Relaxed structures: Sr3NBi

In Sr3NBi, one N atom in 6 was replaced by O, P or S. All runs used one cell of 30 atoms, in which the atoms and the lattice relaxed.

Sr3NBi (P63/mmc), relaxed in r2SCAN:
{"group": "P6_3/mmc", "cell": {"a": 7.33, "c": 6.375}, "sites": [["Bi", "2d", "1/3", "2/3", 0.75], ["N", "2a", 0, 0, 0], ["Sr", "6h", 0.1537, 0.3073, 0.25]]}

Sr3NBi (P63/mmc), relaxed in PBEsol:
{"group": "P6_3/mmc", "cell": {"a": 7.244, "c": 6.303}, "sites": [["Bi", "2d", "1/3", "2/3", 0.75], ["N", "2a", 0, 0, 0], ["Sr", "6h", 0.1545, 0.3089, 0.25]]}

Sr3NBi (P63/mmc), relaxed in r2SCAN+D3(BJ):
{"group": "P6_3/mmc", "cell": {"a": 7.269, "c": 6.33}, "sites": [["Bi", "2d", "1/3", "2/3", 0.75], ["N", "2a", 0, 0, 0], ["Sr", "6h", 0.1546, 0.3092, 0.25]]}

O substituting for N in Sr3NBi (P63/mmc), 1 in 6, relaxed in r2SCAN:
{"group": "R-3", "cell": {"a": 12.705, "c": 19.131}, "sites": [["Bi", "18f", 0.0005, 0.3311, "11/12"], ["N", "3b", 0, 0, 0.5], ["N", "6c", 0, 0, 0.1637], ["N", "6c", 0, 0, 0.3325], ["O", "3a", 0, 0, 0], ["Sr", "18f", 0.0002, 0.8444, 0.9152], ["Sr", "18f", 0.0007, 0.8463, 0.2503], ["Sr", "18f", 0.0009, 0.1541, 0.4167]]}

O substituting for N in Sr3NBi (P63/mmc), 1 in 6, relaxed in PBEsol:
{"group": "R-3", "cell": {"a": 12.561, "c": 18.903}, "sites": [["Bi", "18f", 0.0005, 0.3313, 0.9165], ["N", "3b", 0, 0, 0.5], ["N", "6c", 0, 0, 0.1639], ["N", "6c", 0, 0, 0.3326], ["O", "3a", 0, 0, 0], ["Sr", "18f", 0.0002, 0.8437, 0.9152], ["Sr", "18f", 0.0007, 0.8456, 0.2504], ["Sr", "18f", 0.0008, 0.1548, 0.4167]]}

O substituting for N in Sr3NBi (P63/mmc), 1 in 6, relaxed in r2SCAN+D3(BJ):
{"group": "R-3", "cell": {"a": 12.602, "c": 18.997}, "sites": [["Bi", "18f", 0.0005, 0.3312, 0.9167], ["N", "3b", 0, 0, 0.5], ["N", "6c", 0, 0, 0.1637], ["N", "6c", 0, 0, 0.3325], ["O", "3a", 0, 0, 0], ["Sr", "18f", 0.0002, 0.8435, 0.9152], ["Sr", "18f", 0.0007, 0.8455, 0.2503], ["Sr", "18f", 0.0009, 0.155, 0.4167]]}

P substituting for N in Sr3NBi (P63/mmc), 1 in 6, relaxed in r2SCAN:
{"group": "R-3", "cell": {"a": 12.796, "c": 19.673}, "sites": [["Bi", "18f", 0.0005, 0.6633, 0.085], ["N", "3b", 0, 0, 0.5], ["N", "6c", 0, 0, 0.1747], ["N", "6c", 0, 0, 0.3377], ["P", "3a", 0, 0, 0], ["Sr", "18f", 0.0001, 0.1525, 0.7426], ["Sr", "18f", 0.0003, 0.1529, 0.4194], ["Sr", "18f", 0.0008, 0.1615, 0.0983]]}

P substituting for N in Sr3NBi (P63/mmc), 1 in 6, relaxed in PBEsol:
{"group": "R-3", "cell": {"a": 12.639, "c": 19.422}, "sites": [["Bi", "18f", 0.0005, 0.6643, 0.0842], ["N", "3b", 0, 0, 0.5], ["N", "6c", 0, 0, 0.1744], ["N", "6c", 0, 0, 0.3375], ["P", "3a", 0, 0, 0], ["Sr", "18f", 0, 0.8467, 0.2571], ["Sr", "18f", 0.0004, 0.1624, 0.098], ["Sr", "18f", 0.0005, 0.1539, 0.4192]]}

P substituting for N in Sr3NBi (P63/mmc), 1 in 6, relaxed in r2SCAN+D3(BJ):
{"group": "R-3", "cell": {"a": 12.684, "c": 19.516}, "sites": [["Bi", "18f", 0.0005, 0.6639, 0.0843], ["N", "3b", 0, 0, 0.5], ["N", "6c", 0, 0, 0.1745], ["N", "6c", 0, 0, 0.3375], ["P", "3a", 0, 0, 0], ["Sr", "18f", 0.0001, 0.1535, 0.7429], ["Sr", "18f", 0.0002, 0.1539, 0.4192], ["Sr", "18f", 0.0006, 0.1626, 0.098]]}

S substituting for N in Sr3NBi (P63/mmc), 1 in 6, relaxed in r2SCAN:
{"group": "R-3", "cell": {"a": 12.776, "c": 19.658}, "sites": [["Bi", "18f", 0, 0.6669, 0.0845], ["N", "3b", 0, 0, 0.5], ["N", "6c", 0, 0, 0.1716], ["N", "6c", 0, 0, 0.3367], ["S", "3a", 0, 0, 0], ["Sr", "18f", 0.0001, 0.1627, 0.0989], ["Sr", "18f", 0.0006, 0.8471, 0.2573], ["Sr", "18f", 0.0016, 0.1538, 0.4192]]}

S substituting for N in Sr3NBi (P63/mmc), 1 in 6, relaxed in PBEsol:
{"group": "R-3", "cell": {"a": 12.628, "c": 19.393}, "sites": [["Bi", "18f", 0.0002, 0.6674, 0.0838], ["N", "3b", 0, 0, 0.5], ["N", "6c", 0, 0, 0.1713], ["N", "6c", 0, 0, 0.3365], ["S", "3a", 0, 0, 0], ["Sr", "18f", 0.0001, 0.8366, 0.9016], ["Sr", "18f", 0.0007, 0.8465, 0.2569], ["Sr", "18f", 0.0017, 0.1546, 0.419]]}

S substituting for N in Sr3NBi (P63/mmc), 1 in 6, relaxed in r2SCAN+D3(BJ):
{"group": "R-3", "cell": {"a": 12.671, "c": 19.504}, "sites": [["Bi", "18f", 0.0001, 0.6672, 0.0839], ["N", "3b", 0, 0, 0.5], ["N", "6c", 0, 0, 0.1714], ["N", "6c", 0, 0, 0.3366], ["S", "3a", 0, 0, 0], ["Sr", "18f", 0, 0.1637, 0.0985], ["Sr", "18f", 0.0007, 0.8463, 0.257], ["Sr", "18f", 0.0016, 0.1547, 0.419]]}
